Computed properties of Ti6CrCo5 (Cmmm)

The starting structure is a calculated one from the Alexandria database (agm006068356).

r2SCAN: meta-GGA DFT (our DFT code), gave the structure
PBEsol: plane-wave DFT (our DFT code), relaxed for itself
MACE-MPA-0: machine-learned potential, relaxed for itself

Computing times, on virtual CPUs of a shared AMD EPYC server
Method | k-points | One run
r2SCAN (our DFT code) | 9×9×6 | 3.4 min on 2 CPUs
PBEsol (our DFT code) | 9×9×6 | 1.8 min on 2 CPUs
r2SCAN (our DFT code, second run) | 9×9×6 | 2.1 min on 2 CPUs
MS1 (VASP) | 9×9×6 | not given
MACE-MPA-0 | n/a | under 1 s on 1 CPU
PBEsol+DMFT (w2dynamics) | 8×6×8 | not given
One run is the wall time to compute the 12-atom cell from scratch, at fixed geometry with those k-points, plus any analysis of its bands, orbitals and charges, which differs between methods. DMFT's k-points and times are for primitive cells, which can have fewer atoms, and one run covers its bands and all the iterations of its loop.

r2SCAN tends to overstate a metal's moments. Bulk Ti6CrCo5 was computed with parallel spins. At its relaxed geometry under PBEsol, one antiparallel start ends within 15 meV per magnetic atom, so the true order is left open. That test may not hold for r2SCAN, which finds much larger moments.

Formation energy (eV/atom): r2SCAN gives −0.341, PBEsol gives −0.375, MACE-MPA-0 gives −0.343
Spin moment per atom (μB): r2SCAN gives 0.25, PBEsol gives 0.17
Volume per atom (Å³): r2SCAN gives 13.30, PBEsol gives 12.71, MACE-MPA-0 gives 13.24
Bulk modulus (GPa): r2SCAN gives 161, PBEsol gives 183, MACE-MPA-0 gives 172

It has no band gap in r2SCAN. The hybrid HSE06 in our DFT code has no result, as its electronic state failed the program's own checks. The hybrid HISS in our DFT code has no result, as its electronic state failed the program's own checks. Dynamical mean-field theory (PBEsol+DMFT in w2dynamics; U = 7.3 eV and J = 0.88 eV on Co d; U = 4.5 eV and J = 0.7 eV on Cr d; U = 3.7 eV and J = 0.57 eV on Ti d) describes the paramagnet at 600 K. Such results depend on U and J. The paramagnet is a Fermi liquid. It has a mass enhancement of 1.6 and no large unscreened d moment.

At 0 K, PBEsol finds no imaginary vibration at the zone centre.

The crystal is orthorhombic (Cmmm). Its primitive cell in extended XYZ format, in Å:
12
Lattice="2.1141 -6.3269 0 2.1141 6.3269 0 0 0 5.9646" pbc="T T T"
Ti 0 0 1.476
Ti 0 0 4.489
Ti 2.114 -2.091 1.484
Ti 2.114 2.091 4.481
Ti 2.114 2.091 1.484
Ti 2.114 -2.091 4.481
Cr 2.114 0 0
Co 2.114 0 2.982
Co 2.114 -4.204 0
Co 2.114 4.204 0
Co 2.114 -4.21 2.982
Co 2.114 4.21 2.982